Relaxed structures: IrGaS

In IrGaS, every Ir atom was replaced by Co or Rh. Each began in the structure of IrGaS, and the atoms and the lattice relaxed within its symmetry.

IrGaS (Pmn21), relaxed in rVV10 (VASP):
{"group": "Pmn2_1", "cell": {"a": 2.979, "b": 5.539, "c": 6.275}, "sites": [["Ga", "2a", 0, 0.076, 0.0006], ["Ir", "2a", 0, 0.2792, 0.3542], ["S", "2a", 0, 0.4218, 0.7357]]}

IrGaS (Pmn21), relaxed in GAM (VASP):
{"group": "Pmn2_1", "cell": {"a": 2.94, "b": 5.53, "c": 6.377}, "sites": [["Ga", "2a", 0, 0.0809, 0.998], ["Ir", "2a", 0, 0.2791, 0.3495], ["S", "2a", 0, 0.4336, 0.7429]]}

IrGaS (Pmn21), relaxed in HSE06 (our DFT code):
{"group": "Pmn2_1", "cell": {"a": 2.907, "b": 5.427, "c": 6.142}, "sites": [["Ga", "2a", 0, 0.0785, 0.999], ["Ir", "2a", 0, 0.2808, 0.355], ["S", "2a", 0, 0.4234, 0.7364]]}

CoGaS (Pmn21), relaxed in PBEsol (our DFT code):
{"group": "Pmn2_1", "cell": {"a": 2.758, "b": 5.238, "c": 5.74}, "sites": [["Co", "2a", 0, 0.2938, 0.363], ["Ga", "2a", 0, 0.0685, 0], ["S", "2a", 0, 0.4299, 0.7275]]}

CoGaS (Pmn21), relaxed in HSE06 (our DFT code):
{"group": "Pmn2_1", "cell": {"a": 2.802, "b": 5.201, "c": 5.822}, "sites": [["Co", "2a", 0, 0.2923, 0.3594], ["Ga", "2a", 0, 0.0734, 0.0002], ["S", "2a", 0, 0.4341, 0.7309]]}

RhGaS (Pmn21), relaxed in PBEsol (our DFT code):
{"group": "Pmn2_1", "cell": {"a": 2.874, "b": 5.421, "c": 6.075}, "sites": [["Ga", "2a", 0, 0.0789, 0.9971], ["Rh", "2a", 0, 0.2806, 0.358], ["S", "2a", 0, 0.4214, 0.7354]]}

RhGaS (Pmn21), relaxed in rVV10 (VASP):
{"group": "Pmn2_1", "cell": {"a": 2.978, "b": 5.511, "c": 6.263}, "sites": [["Ga", "2a", 0, 0.0793, 0.9973], ["Rh", "2a", 0, 0.2779, 0.3555], ["S", "2a", 0, 0.4246, 0.7377]]}

RhGaS (Pmn21), relaxed in GAM (VASP):
{"group": "Pmn2_1", "cell": {"a": 2.968, "b": 5.511, "c": 6.388}, "sites": [["Ga", "2a", 0, 0.087, 0.9932], ["Rh", "2a", 0, 0.2769, 0.3517], ["S", "2a", 0, 0.4335, 0.7455]]}

RhGaS (Pmn21), relaxed in HSE06 (our DFT code):
{"group": "Pmn2_1", "cell": {"a": 2.907, "b": 5.395, "c": 6.145}, "sites": [["Ga", "2a", 0, 0.0825, 0.9962], ["Rh", "2a", 0, 0.278, 0.3552], ["S", "2a", 0, 0.4272, 0.7391]]}

CoGaS (Pmn21), held on the lattice of IrGaS, relaxed in r2SCAN (our DFT code):
{"group": "Pmn2_1", "cell": {"a": 2.924, "b": 5.437, "c": 6.151}, "sites": [["Co", "2a", 0, 0.295, 0.3566], ["Ga", "2a", 0, 0.0722, 0.0017], ["S", "2a", 0, 0.4422, 0.7323]]}

CoGaS (Pmn21), held on the lattice of IrGaS, relaxed in PBEsol (our DFT code):
{"group": "Pmn2_1", "cell": {"a": 2.885, "b": 5.437, "c": 6.096}, "sites": [["Co", "2a", 0, 0.3013, 0.3612], ["Ga", "2a", 0, 0.0669, 0.0036], ["S", "2a", 0, 0.4399, 0.7256]]}

CoGaS (Pmn21), held on the lattice of IrGaS, relaxed in HSE06 (our DFT code):
{"group": "Pmn2_1", "cell": {"a": 2.906, "b": 5.427, "c": 6.142}, "sites": [["Co", "2a", 0, 0.2946, 0.355], ["Ga", "2a", 0, 0.0802, 0.0017], ["S", "2a", 0, 0.4422, 0.7338]]}
